Relaxed structures: Ru6CoCuAl8

One point defect at a time was put into Ru6CoCuAl8: Ru vacancy (site 1 of 4); Co-on-Ru antisite (site 3 of 4); Ru vacancy (site 4 of 4). The perfect cell has 32 atoms. Its lattice was held, and the atoms relaxed.

Ru6CoCuAl8 (P4/mmm), relaxed in r2SCAN (our DFT code):
{"group": "P4/mmm", "cell": {"a": 4.184, "c": 11.892}, "sites": [["Al", "4i", 0, 0.5, 0.1308], ["Al", "4i", 0, 0.5, 0.3784], ["Co", "1b", 0, 0, 0.5], ["Cu", "1a", 0, 0, 0], ["Ru", "1c", 0.5, 0.5, 0], ["Ru", "1d", 0.5, 0.5, 0.5], ["Ru", "2g", 0, 0, 0.2524], ["Ru", "2h", 0.5, 0.5, 0.251]]}

Ru6CoCuAl8 (P4/mmm), relaxed in N12 (VASP):
{"group": "P4/mmm", "cell": {"a": 4.172, "c": 11.837}, "sites": [["Al", "4i", 0, 0.5, 0.1301], ["Al", "4i", 0, 0.5, 0.3787], ["Co", "1b", 0, 0, 0.5], ["Cu", "1a", 0, 0, 0], ["Ru", "1c", 0.5, 0.5, 0], ["Ru", "1d", 0.5, 0.5, 0.5], ["Ru", "2g", 0, 0, 0.2524], ["Ru", "2h", 0.5, 0.5, 0.25]]}

A neutral Ru vacancy (site 1 of 4) in Ru6CoCuAl8 (P4/mmm), 32-atom cell, relaxed in r2SCAN (our DFT code):
{"group": "I4/mmm", "cell": {"a": 5.917, "c": 23.783}, "sites": [["Al", "16m", 0.2475, 0.2475, 0.4344], ["Al", "16m", 0.2491, 0.2491, 0.1888], ["Co", "4d", 0, 0.5, 0.25], ["Cu", "4c", 0, 0.5, 0], ["Ru", "2b", 0, 0, 0.5], ["Ru", "4e", 0, 0, 0.1234], ["Ru", "4e", 0, 0, 0.2499], ["Ru", "4e", 0, 0, 0.3734], ["Ru", "8g", 0, 0.5, 0.125]]}

A neutral Ru vacancy (site 1 of 4) in Ru6CoCuAl8 (P4/mmm), 32-atom cell, relaxed in PBEsol (our DFT code):
{"group": "I4/mmm", "cell": {"a": 5.9, "c": 23.772}, "sites": [["Al", "16m", 0.2495, 0.2495, 0.4353], ["Al", "16m", 0.2497, 0.2497, 0.1889], ["Co", "4d", 0, 0.5, 0.25], ["Cu", "4c", 0, 0.5, 0], ["Ru", "2b", 0, 0, 0.5], ["Ru", "4e", 0, 0, 0.1243], ["Ru", "4e", 0, 0, 0.2501], ["Ru", "4e", 0, 0, 0.3741], ["Ru", "8g", 0, 0.5, 0.1247]]}

A neutral Ru vacancy (site 1 of 4) in Ru6CoCuAl8 (P4/mmm), 32-atom cell, relaxed in N12 (VASP):
{"group": "I4/mmm", "cell": {"a": 5.901, "c": 23.674}, "sites": [["Al", "16m", 0.2477, 0.2477, 0.4344], ["Al", "16m", 0.249, 0.249, 0.1891], ["Co", "4d", 0, 0.5, 0.25], ["Cu", "4c", 0, 0.5, 0], ["Ru", "2b", 0, 0, 0.5], ["Ru", "4e", 0, 0, 0.1232], ["Ru", "4e", 0, 0, 0.2498], ["Ru", "4e", 0, 0, 0.3734], ["Ru", "8g", 0, 0.5, 0.1249]]}

A neutral Co-on-Ru antisite (site 3 of 4) in Ru6CoCuAl8 (P4/mmm), 32-atom cell, relaxed in r2SCAN (our DFT code):
{"group": "I4/mmm", "cell": {"a": 5.917, "c": 23.783}, "sites": [["Al", "16m", 0.2483, 0.2483, 0.4398], ["Al", "16m", 0.2497, 0.2497, 0.3158], ["Co", "2b", 0, 0, 0.5], ["Co", "4c", 0, 0.5, 0], ["Cu", "4d", 0, 0.5, 0.25], ["Ru", "2a", 0, 0, 0], ["Ru", "4e", 0, 0, 0.1244], ["Ru", "4e", 0, 0, 0.2504], ["Ru", "4e", 0, 0, 0.3774], ["Ru", "8g", 0, 0.5, 0.123]]}

A neutral Co-on-Ru antisite (site 3 of 4) in Ru6CoCuAl8 (P4/mmm), 32-atom cell, relaxed in PBEsol (our DFT code):
{"group": "I4/mmm", "cell": {"a": 5.9, "c": 23.772}, "sites": [["Al", "16m", 0.2478, 0.2478, 0.4401], ["Al", "16m", 0.2499, 0.2499, 0.3153], ["Co", "2b", 0, 0, 0.5], ["Co", "4c", 0, 0.5, 0], ["Cu", "4d", 0, 0.5, 0.25], ["Ru", "2a", 0, 0, 0], ["Ru", "4e", 0, 0, 0.1243], ["Ru", "4e", 0, 0, 0.2504], ["Ru", "4e", 0, 0, 0.377], ["Ru", "8g", 0, 0.5, 0.123]]}

A neutral Co-on-Ru antisite (site 3 of 4) in Ru6CoCuAl8 (P4/mmm), 32-atom cell, relaxed in N12 (VASP):
{"group": "I4/mmm", "cell": {"a": 5.901, "c": 23.674}, "sites": [["Al", "16m", 0.2476, 0.2476, 0.4402], ["Al", "16m", 0.2497, 0.2497, 0.3152], ["Co", "2b", 0, 0, 0.5], ["Co", "4c", 0, 0.5, 0], ["Cu", "4d", 0, 0.5, 0.25], ["Ru", "2a", 0, 0, 0], ["Ru", "4e", 0, 0, 0.1247], ["Ru", "4e", 0, 0, 0.2503], ["Ru", "4e", 0, 0, 0.3772], ["Ru", "8g", 0, 0.5, 0.1234]]}

A neutral Ru vacancy (site 4 of 4) in Ru6CoCuAl8 (P4/mmm), 32-atom cell, relaxed in r2SCAN (our DFT code):
{"group": "I4mm", "cell": {"a": 5.917, "c": 23.783}, "sites": [["Al", "8c", 0.2489, 0.2489, 0.189], ["Al", "8c", 0.2498, 0.2498, 0.4345], ["Al", "8c", 0.2499, 0.2499, 0.566], ["Al", "8c", 0.2499, 0.2499, 0.8107], ["Co", "2a", 0, 0, 0.2511], ["Co", "2a", 0, 0, 0.7497], ["Cu", "2a", 0, 0, 0.5], ["Cu", "2a", 0, 0, 0.9977], ["Ru", "2a", 0, 0, 0.3745], ["Ru", "2a", 0, 0, 0.6266], ["Ru", "2a", 0, 0, 0.8732], ["Ru", "4b", 0, 0.5, 0.0011], ["Ru", "4b", 0, 0.5, 0.1254], ["Ru", "4b", 0, 0.5, 0.2489], ["Ru", "4b", 0, 0.5, 0.3747]]}

A neutral Ru vacancy (site 4 of 4) in Ru6CoCuAl8 (P4/mmm), 32-atom cell, relaxed in PBEsol (our DFT code):
{"group": "I4mm", "cell": {"a": 5.9, "c": 23.772}, "sites": [["Al", "8c", 0.2478, 0.2478, 0.1888], ["Al", "8c", 0.2493, 0.2493, 0.0659], ["Al", "8c", 0.2495, 0.2495, 0.4349], ["Al", "8c", 0.2495, 0.2495, 0.8106], ["Co", "2a", 0, 0, 0.2513], ["Co", "2a", 0, 0, 0.7496], ["Cu", "2a", 0, 0, 0.5004], ["Cu", "2a", 0, 0, 0.9975], ["Ru", "2a", 0, 0, 0.3743], ["Ru", "2a", 0, 0, 0.6266], ["Ru", "2a", 0, 0, 0.8734], ["Ru", "4b", 0, 0.5, 0.0012], ["Ru", "4b", 0, 0.5, 0.1253], ["Ru", "4b", 0, 0.5, 0.2488], ["Ru", "4b", 0, 0.5, 0.3747]]}

A neutral Ru vacancy (site 4 of 4) in Ru6CoCuAl8 (P4/mmm), 32-atom cell, relaxed in N12 (VASP):
{"group": "I4mm", "cell": {"a": 5.901, "c": 23.674}, "sites": [["Al", "8c", 0.2463, 0.2463, 0.0664], ["Al", "8c", 0.2476, 0.2476, 0.1885], ["Al", "8c", 0.2495, 0.2495, 0.435], ["Al", "8c", 0.2496, 0.2496, 0.8104], ["Co", "2a", 0, 0, 0.2515], ["Co", "2a", 0, 0, 0.7495], ["Cu", "2a", 0, 0, 0.5004], ["Cu", "2a", 0, 0, 0.9963], ["Ru", "2a", 0, 0, 0.3745], ["Ru", "2a", 0, 0, 0.6263], ["Ru", "2a", 0, 0, 0.8732], ["Ru", "4b", 0, 0.5, 0.0017], ["Ru", "4b", 0, 0.5, 0.1251], ["Ru", "4b", 0, 0.5, 0.2485], ["Ru", "4b", 0, 0.5, 0.3748]]}
